Trigonal Hf2ZnC from first principles

The starting structure is a calculated one from the Alexandria database (agm003627415).

How was it computed?
We optimised the atoms and lattice with plane-wave r2SCAN in our DFT code, keeping the symmetry. We then ran the hybrid HSE06 (our DFT code) on the result. For comparison we relaxed it with PBEsol (our DFT code) and the machine-learned potential PET-MAD-S 1.6.

Computing times, on virtual CPUs of a shared AMD EPYC server
Method | k-points | One run
r2SCAN (our DFT code) | 13×13×13 | 52 s on 1 CPU
r2SCAN (VASP) | 13×13×13 | not given
PBEsol (our DFT code) | 13×13×13 | 33 s on 1 CPU
r2SCAN-L (VASP) | 13×13×13 | not given
r2SCAN+D3(BJ) (our DFT code) | 13×13×13 | 43 s on 1 CPU
HSE06 (our DFT code) | 12×12×12 | 36 s on 12 CPUs
PET-MAD-S 1.6 | n/a | under 1 s on 1 CPU
One run is the wall time to compute the 4-atom cell from scratch, at fixed geometry with those k-points, plus any analysis of its bands, orbitals and charges, which differs between methods.

The formation energy's elemental references include diamond-cubic C. The Fermi velocity is from interpolated bands, which at times puts it 10 to 20% too low. HSE06 tends to make a metal's bands too wide and its moments too large, so a GGA is often nearer to measurement. The density of states is a broadened average over interpolated bands, and can be 20% or more from the value at the Fermi level itself.

Where are the atoms?
The crystal is trigonal (R-3m). Its primitive cell in POSCAR format:
Hf2ZnC
1.0
3.2617 0 0
-1.6309 -2.8247 0
0 1.8832 -6.9442
C Zn Hf
1 1 2
Direct
0.5 0 0.5
0 0 0
0.7726 0.5452 0.3177
0.2274 0.4548 0.6823

What is known of its stability?
At 0 K, PBEsol finds no imaginary vibration at the zone centre.

What does the calculation predict?
Property | r2SCAN | HSE06 | PBEsol | PET-MAD-S 1.6
Formation energy (eV/atom) | −0.675 | n/a | −0.614 | −0.687
Volume per atom (Å³) | 16.00 | n/a | 15.66 | 16.03
Bulk modulus (GPa) | n/a | n/a | 132 | 119
Density of states at E_F (states/eV per atom) | 0.42 | 0.37 | 0.41 | n/a
Shear modulus (GPa) | n/a | n/a | 79 | 89
Debye temperature from elasticity (K) | n/a | n/a | 347 | 367
Highest phonon at Γ (cm⁻¹) | n/a | n/a | 591 | 588
Mean Fermi velocity (10⁵ m/s) | 4.4 | 5.0 | 4.3 | n/a

It has no band gap in r2SCAN, and the states at the Fermi level are mainly Hf d. It has none in HSE06 either.